Relaxed structures: SnSi7C8

A uniaxial stress strained SnSi7C8 along [11-20]. Positive strain is tensile. Indices refer to the conventional cell of the ordered crystal (P3m1). The atoms and the rest of the lattice relaxed, so that the only stress is the imposed one.

SnSi7C8 (P3m1), -3% uniaxial strain along [11-20], relaxed in PBE (VASP):
{"group": "Cm", "cell": {"a": 5.502, "b": 3.062, "c": 20.789, "beta": 90.02}, "sites": [["C", "2a", 0.0001, 0, 0.9047], ["C", "2a", 0.1559, 0.5, 0.6614], ["C", "2a", 0.1715, 0.5, 0.2683], ["C", "2a", 0.1719, 0.5, 0.0262], ["C", "2a", 0.3277, 0, 0.5401], ["C", "2a", 0.3282, 0, 0.7834], ["C", "2a", 0.3439, 0, 0.1475], ["C", "2a", 0.4994, 0.5, 0.4211], ["Si", "2a", 0.0024, 0, 0.9959], ["Si", "2a", 0.1587, 0.5, 0.7529], ["Si", "2a", 0.1742, 0.5, 0.1173], ["Si", "2a", 0.3255, 0, 0.6312], ["Si", "2a", 0.3306, 0, 0.8745], ["Si", "2a", 0.3411, 0, 0.239], ["Si", "2a", 0.4972, 0.5, 0.5099], ["Sn", "2a", 0.1719, 0.5, 0.3746]]}

SnSi7C8 (P3m1), -1.5% uniaxial strain along [11-20], relaxed in PBE (VASP):
{"group": "Cm", "cell": {"a": 5.485, "b": 3.109, "c": 20.764, "beta": 90.01}, "sites": [["C", "2a", 0, 0, 0.9047], ["C", "2a", 0.1613, 0.5, 0.6613], ["C", "2a", 0.1692, 0.5, 0.2683], ["C", "2a", 0.1693, 0.5, 0.0261], ["C", "2a", 0.3305, 0, 0.5399], ["C", "2a", 0.3307, 0, 0.7833], ["C", "2a", 0.3387, 0, 0.1475], ["C", "2a", 0.4996, 0.5, 0.4209], ["Si", "2a", 0.0013, 0, 0.996], ["Si", "2a", 0.1627, 0.5, 0.7529], ["Si", "2a", 0.1706, 0.5, 0.1174], ["Si", "2a", 0.3293, 0, 0.6312], ["Si", "2a", 0.332, 0, 0.8746], ["Si", "2a", 0.3372, 0, 0.2392], ["Si", "2a", 0.4985, 0.5, 0.5099], ["Sn", "2a", 0.1692, 0.5, 0.3748]]}

SnSi7C8 (P3m1), +1.5% uniaxial strain along [11-20], relaxed in PBE (VASP):
{"group": "Cm", "cell": {"a": 5.45, "b": 3.204, "c": 20.71, "beta": 90.01}, "sites": [["C", "2a", 0, 0, 0.9045], ["C", "2a", 0.1638, 0.5, 0.5396], ["C", "2a", 0.1639, 0.5, 0.7831], ["C", "2a", 0.1721, 0.5, 0.1475], ["C", "2a", 0.3279, 0, 0.661], ["C", "2a", 0.3359, 0, 0.2684], ["C", "2a", 0.336, 0, 0.0261], ["C", "2a", 0.4996, 0.5, 0.4205], ["Si", "2a", 0.0014, 0, 0.9962], ["Si", "2a", 0.1625, 0.5, 0.6312], ["Si", "2a", 0.1654, 0.5, 0.8747], ["Si", "2a", 0.1705, 0.5, 0.2395], ["Si", "2a", 0.3293, 0, 0.753], ["Si", "2a", 0.3374, 0, 0.1177], ["Si", "2a", 0.4984, 0.5, 0.5098], ["Sn", "2a", 0.3359, 0, 0.3753]]}

SnSi7C8 (P3m1), +3% uniaxial strain along [11-20], relaxed in PBE (VASP):
{"group": "Cm", "cell": {"a": 5.432, "b": 3.251, "c": 20.682, "beta": 90.02}, "sites": [["C", "2a", 0.1609, 0.5, 0.5395], ["C", "2a", 0.1611, 0.5, 0.783], ["C", "2a", 0.1776, 0.5, 0.1474], ["C", "2a", 0.3223, 0, 0.6609], ["C", "2a", 0.3386, 0, 0.2684], ["C", "2a", 0.3386, 0, 0.026], ["C", "2a", 0.4993, 0.5, 0.4203], ["C", "2a", 0.4999, 0.5, 0.9045], ["Si", "2a", 0.0028, 0, 0.9963], ["Si", "2a", 0.1582, 0.5, 0.6312], ["Si", "2a", 0.1641, 0.5, 0.8748], ["Si", "2a", 0.1745, 0.5, 0.2396], ["Si", "2a", 0.3253, 0, 0.753], ["Si", "2a", 0.3416, 0, 0.1178], ["Si", "2a", 0.4967, 0.5, 0.5098], ["Sn", "2a", 0.3386, 0, 0.3755]]}

SnSi7C8 (P3m1), +3% uniaxial strain along [11-20], other dimensions held, relaxed in PBE (VASP):
{"group": "Cm", "cell": {"a": 5.468, "b": 3.251, "c": 20.738, "beta": 90.0}, "sites": [["C", "2a", 0.1622, 0.5, 0.4606], ["C", "2a", 0.1622, 0.5, 0.217], ["C", "2a", 0.1752, 0.5, 0.8525], ["C", "2a", 0.3247, 0, 0.3391], ["C", "2a", 0.3374, 0, 0.7316], ["C", "2a", 0.3374, 0, 0.974], ["C", "2a", 0.4995, 0.5, 0.5798], ["C", "2a", 0.4999, 0.5, 0.0955], ["Si", "2a", 0.0022, 0, 0.0037], ["Si", "2a", 0.16, 0.5, 0.3688], ["Si", "2a", 0.1647, 0.5, 0.1253], ["Si", "2a", 0.1727, 0.5, 0.7603], ["Si", "2a", 0.327, 0, 0.247], ["Si", "2a", 0.3398, 0, 0.8822], ["Si", "2a", 0.4974, 0.5, 0.4902], ["Sn", "2a", 0.3376, 0, 0.6244]]}
